Relaxed structures: Ti3W4

Films of Ti3W4 were cut with (010) or (100) faces. Each has the bulk's composition, and bare surfaces. Indices refer to the conventional cell of the ordered crystal (Fmm2). On the cubic axes of the simpler crystal in which Ti and W aren't told apart, (010) is of the type {110} and (100) is of the type {100}. The in-plane lattice was held at the bulk's, and all atoms relaxed.

Ti3W4 (Fmm2), relaxed in PBEsol:
{"group": "Fmm2", "cell": {"a": 3.147, "b": 4.502, "c": 31.3}, "sites": [["Ti", "4a", 0, 0, 0.0034], ["Ti", "4a", 0, 0, 0.1433], ["Ti", "4a", 0, 0, 0.4257], ["W", "4a", 0, 0, 0.2849], ["W", "4a", 0, 0, 0.5728], ["W", "4a", 0, 0, 0.7146], ["W", "4a", 0, 0, 0.8554]]}

Ti3W4 (Fmm2), relaxed in r2SCAN+rVV10:
{"group": "Fmm2", "cell": {"a": 3.166, "b": 4.515, "c": 31.439}, "sites": [["Ti", "4a", 0, 0, 0.0033], ["Ti", "4a", 0, 0, 0.1435], ["Ti", "4a", 0, 0, 0.4254], ["W", "4a", 0, 0, 0.2849], ["W", "4a", 0, 0, 0.5729], ["W", "4a", 0, 0, 0.7149], ["W", "4a", 0, 0, 0.8551]]}

The (010) surface of Ti3W4 (Fmm2), 11.3 Å film, relaxed in r2SCAN:
35
Lattice="15.8388 -0.0025 0 -0.3175 3.1581 0 0 0 22.0041" pbc="T T F"
Ti 2.573 0.259 6.322
Ti 11.159 1.122 6.42
Ti 15.475 1.556 6.495
W 6.788 0.682 6.551
W 4.475 2.045 6.6
W 8.761 2.476 6.631
W 13.224 2.925 6.668
Ti 2.113 1.807 8.574
Ti 11.029 2.704 8.709
Ti 15.352 3.139 8.687
W 4.514 0.454 8.753
W 8.948 0.9 8.77
W 13.365 1.344 8.793
W 6.581 2.257 8.756
Ti 2.344 0.236 11.002
W 6.72 0.676 11.002
Ti 11.132 1.119 11.002
Ti 15.641 1.573 11.002
W 4.367 2.034 11.002
W 8.76 2.476 11.002
W 13.221 2.924 11.002
W 8.948 0.9 13.234
W 13.365 1.344 13.211
W 6.581 2.257 13.248
W 4.514 0.454 13.251
Ti 11.029 2.704 13.295
Ti 15.352 3.139 13.317
Ti 2.113 1.807 13.43
W 13.224 2.925 15.336
W 4.475 2.045 15.405
W 8.761 2.476 15.373
W 6.788 0.682 15.453
Ti 15.475 1.556 15.509
Ti 11.159 1.122 15.585
Ti 2.573 0.259 15.683

The (010) surface of Ti3W4 (Fmm2), 11.3 Å film, relaxed in PBEsol:
35
Lattice="15.7292 0.0002 0 -0.3148 3.131 0 0 0 22.0041" pbc="T T F"
Ti 2.516 0.253 6.403
Ti 11.083 1.114 6.475
Ti 15.341 1.542 6.511
W 6.739 0.678 6.576
W 4.423 2.026 6.614
W 8.712 2.457 6.631
W 13.122 2.901 6.665
Ti 2.118 1.794 8.625
Ti 10.953 2.683 8.732
Ti 15.271 3.117 8.695
W 4.481 0.451 8.769
W 8.899 0.895 8.78
W 13.286 1.336 8.8
W 6.542 2.239 8.764
Ti 2.314 0.233 11.002
W 6.681 0.672 11.002
Ti 11.079 1.114 11.002
Ti 15.518 1.56 11.002
W 4.333 2.017 11.002
W 8.718 2.458 11.002
W 13.144 2.903 11.002
W 4.481 0.451 13.235
W 8.899 0.895 13.224
W 13.286 1.336 13.204
W 6.542 2.239 13.24
Ti 10.953 2.683 13.272
Ti 15.271 3.117 13.309
Ti 2.118 1.794 13.379
W 13.122 2.901 15.339
W 6.739 0.678 15.428
W 4.423 2.026 15.39
W 8.712 2.457 15.373
Ti 11.083 1.114 15.529
Ti 15.341 1.542 15.494
Ti 2.516 0.253 15.602

The (010) surface of Ti3W4 (Fmm2), 11.3 Å film, relaxed in r2SCAN+rVV10:
35
Lattice="15.797 -0.0024 0 -0.3167 3.1497 0 0 0 22.0041" pbc="T T F"
Ti 2.553 0.257 6.331
Ti 11.131 1.119 6.429
Ti 15.442 1.553 6.498
W 6.767 0.68 6.558
W 4.458 2.039 6.607
W 8.738 2.469 6.635
W 13.191 2.917 6.675
Ti 2.106 1.803 8.586
Ti 10.999 2.697 8.715
Ti 15.32 3.131 8.693
W 4.501 0.453 8.759
W 8.925 0.897 8.775
W 13.333 1.341 8.797
W 6.563 2.251 8.762
Ti 2.334 0.235 11.002
W 6.703 0.674 11.002
Ti 11.106 1.117 11.002
Ti 15.601 1.569 11.002
W 4.355 2.029 11.002
W 8.739 2.469 11.002
W 13.188 2.917 11.002
W 4.501 0.453 13.245
W 8.925 0.897 13.229
W 13.333 1.341 13.207
W 6.563 2.251 13.243
Ti 10.999 2.697 13.289
Ti 15.32 3.131 13.312
Ti 2.106 1.803 13.418
W 13.191 2.917 15.329
W 6.767 0.68 15.446
W 4.458 2.039 15.397
W 8.738 2.469 15.369
Ti 15.442 1.553 15.506
Ti 11.131 1.119 15.575
Ti 2.553 0.257 15.674

The (100) surface of Ti3W4 (Fmm2), 7.9 Å film, relaxed in r2SCAN:
35
Lattice="4.5274 0 0 -2.2637 15.7591 0 0 0 19.294" pbc="T T F"
Ti 0 2.363 6.464
Ti 0 11.309 6.528
Ti 0 15.634 6.477
W 0 7.039 6.62
W 2.264 8.726 6.621
W 2.264 4.425 6.71
W 2.264 13.551 6.792
Ti 0 0.058 8.028
Ti 2.264 2.227 8.015
W 0 4.54 8.034
Ti 2.264 11.208 8.048
W 2.264 6.716 8.072
W 0 9.049 8.077
W 0 13.484 8.059
Ti 0 2.38 9.647
W 2.264 4.49 9.647
W 0 6.77 9.647
W 2.264 8.938 9.647
Ti 0 11.259 9.647
W 2.264 13.487 9.647
Ti 0 15.681 9.647
W 2.264 6.716 11.222
W 0 9.049 11.217
Ti 2.264 11.208 11.246
W 0 13.484 11.235
Ti 0 0.058 11.266
Ti 2.264 2.227 11.279
W 0 4.54 11.26
W 2.264 13.551 12.502
W 2.264 4.425 12.584
W 0 7.039 12.674
W 2.264 8.726 12.673
Ti 0 2.363 12.83
Ti 0 11.309 12.766
Ti 0 15.634 12.817

The (100) surface of Ti3W4 (Fmm2), 7.9 Å film, relaxed in PBEsol:
35
Lattice="4.5018 0 0 -2.2509 15.6503 0 0 0 19.294" pbc="T T F"
Ti 0 2.348 6.497
Ti 0 11.234 6.549
Ti 0 15.519 6.509
W 0 6.973 6.643
W 2.251 8.684 6.643
W 2.251 4.392 6.718
W 2.251 13.464 6.797
Ti 0 0.048 8.046
Ti 2.251 2.21 8.022
W 0 4.499 8.044
Ti 2.251 11.142 8.037
W 2.251 6.663 8.081
W 0 9.001 8.087
W 0 13.392 8.073
Ti 0 2.35 9.647
W 2.251 4.452 9.647
W 0 6.725 9.647
W 2.251 8.888 9.647
Ti 0 11.182 9.647
W 2.251 13.392 9.647
Ti 0 15.58 9.647
Ti 0 0.048 11.248
W 2.251 6.663 11.214
W 0 9.001 11.207
W 0 13.392 11.221
Ti 2.251 2.21 11.272
W 0 4.499 11.25
Ti 2.251 11.142 11.257
W 2.251 13.464 12.497
W 2.251 4.392 12.576
W 0 6.973 12.651
W 2.251 8.684 12.651
Ti 0 11.234 12.745
Ti 0 2.348 12.797
Ti 0 15.519 12.785

The (100) surface of Ti3W4 (Fmm2), 7.9 Å film, relaxed in r2SCAN+rVV10:
35
Lattice="4.5152 0 0 -2.2576 15.7175 0 0 0 19.294" pbc="T T F"
Ti 0 2.36 6.46
Ti 0 11.274 6.525
Ti 0 15.59 6.476
W 0 7.016 6.623
W 2.258 8.708 6.618
W 2.258 4.417 6.712
W 2.258 13.513 6.791
Ti 0 0.061 8.03
Ti 2.258 2.217 8.017
W 0 4.53 8.038
Ti 2.258 11.178 8.05
W 2.258 6.701 8.078
W 0 9.024 8.08
W 0 13.447 8.063
Ti 0 2.373 9.647
W 2.258 4.479 9.647
W 0 6.754 9.647
W 2.258 8.92 9.647
Ti 0 11.227 9.647
W 2.258 13.451 9.647
Ti 0 15.642 9.647
W 2.258 6.701 11.216
W 0 9.024 11.214
Ti 2.258 11.178 11.244
W 0 13.447 11.231
Ti 0 0.061 11.264
Ti 2.258 2.217 11.277
W 0 4.53 11.256
W 2.258 13.513 12.503
W 2.258 4.417 12.582
W 0 7.016 12.671
W 2.258 8.708 12.676
Ti 0 2.36 12.834
Ti 0 11.274 12.769
Ti 0 15.59 12.818
